Relaxed structures: Ni3Zn2Sn

Shear strain was applied to Ni3Zn2Sn between [11-20] and [0001]. The strain is the decrease of the right angle between them, in hundredths of a radian. Indices refer to the conventional cell of the ordered crystal (P-3m1). On the cubic axes of the simpler crystal in which Zn and Sn aren't told apart, [0001] is of the type <111> and [11-20] is of the type <110>. Only the atoms relaxed in the strained cells.

Ni3Zn2Sn (P-3m1), relaxed in r2SCAN (VASP):
{"group": "P-3m1", "cell": {"a": 4.161, "c": 5.155}, "sites": [["Ni", "1a", 0, 0, 0], ["Ni", "2d", "1/3", "2/3", 0.3246], ["Sn", "1b", 0, 0, 0.5], ["Zn", "2d", "1/3", "2/3", 0.8485]]}

Ni3Zn2Sn (P-3m1), +1.2% shear strain between [11-20] and [0001], relaxed in r2SCAN (VASP):
{"group": "P-1", "cell": {"a": 4.161, "b": 4.161, "c": 5.154, "alpha": 90.34, "beta": 90.34, "gamma": 120.0}, "sites": [["Ni", "1a", 0, 0, 0], ["Ni", "2i", 0.3327, 0.666, 0.3241], ["Sn", "1b", 0, 0, 0.5], ["Zn", "2i", 0.3337, 0.667, 0.8484]]}

Ni3Zn2Sn (P-3m1), +1.2% shear strain between [11-20] and [0001], relaxed in PBEsol (VASP):
{"group": "P-1", "cell": {"a": 4.147, "b": 4.147, "c": 5.133, "alpha": 90.34, "beta": 90.34, "gamma": 120.0}, "sites": [["Ni", "1a", 0, 0, 0], ["Ni", "2i", 0.3323, 0.6656, 0.325], ["Sn", "1b", 0, 0, 0.5], ["Zn", "2i", 0.3339, 0.6673, 0.848]]}

Ni3Zn2Sn (P-3m1), +2.4% shear strain between [11-20] and [0001], relaxed in r2SCAN (VASP):
{"group": "P-1", "cell": {"a": 4.161, "b": 4.161, "c": 5.154, "alpha": 90.69, "beta": 90.69, "gamma": 120.0}, "sites": [["Ni", "1a", 0, 0, 0], ["Ni", "2i", 0.332, 0.6653, 0.3243], ["Sn", "1b", 0, 0, 0.5], ["Zn", "2i", 0.3341, 0.6673, 0.8485]]}

Ni3Zn2Sn (P-3m1), +2.4% shear strain between [11-20] and [0001], relaxed in PBEsol (VASP):
{"group": "P-1", "cell": {"a": 4.148, "b": 4.148, "c": 5.134, "alpha": 90.69, "beta": 90.69, "gamma": 120.0}, "sites": [["Ni", "1a", 0, 0, 0], ["Ni", "2i", 0.3313, 0.6647, 0.3251], ["Sn", "1b", 0, 0, 0.5], ["Zn", "2i", 0.3345, 0.6678, 0.8481]]}

Ni3Zn2Sn (P-3m1), +3.6% shear strain between [11-20] and [0001], relaxed in r2SCAN (VASP):
{"group": "P-1", "cell": {"a": 4.161, "b": 4.161, "c": 5.155, "alpha": 91.03, "beta": 91.03, "gamma": 119.99}, "sites": [["Ni", "1a", 0, 0, 0], ["Ni", "2i", 0.3307, 0.664, 0.3248], ["Sn", "1b", 0, 0, 0.5], ["Zn", "2i", 0.3348, 0.6681, 0.8487]]}

Ni3Zn2Sn (P-3m1), +3.6% shear strain between [11-20] and [0001], relaxed in PBEsol (VASP):
{"group": "P-1", "cell": {"a": 4.148, "b": 4.148, "c": 5.134, "alpha": 91.03, "beta": 91.03, "gamma": 119.99}, "sites": [["Ni", "1a", 0, 0, 0], ["Ni", "2i", 0.3304, 0.6637, 0.3252], ["Sn", "1b", 0, 0, 0.5], ["Zn", "2i", 0.335, 0.6683, 0.8482]]}
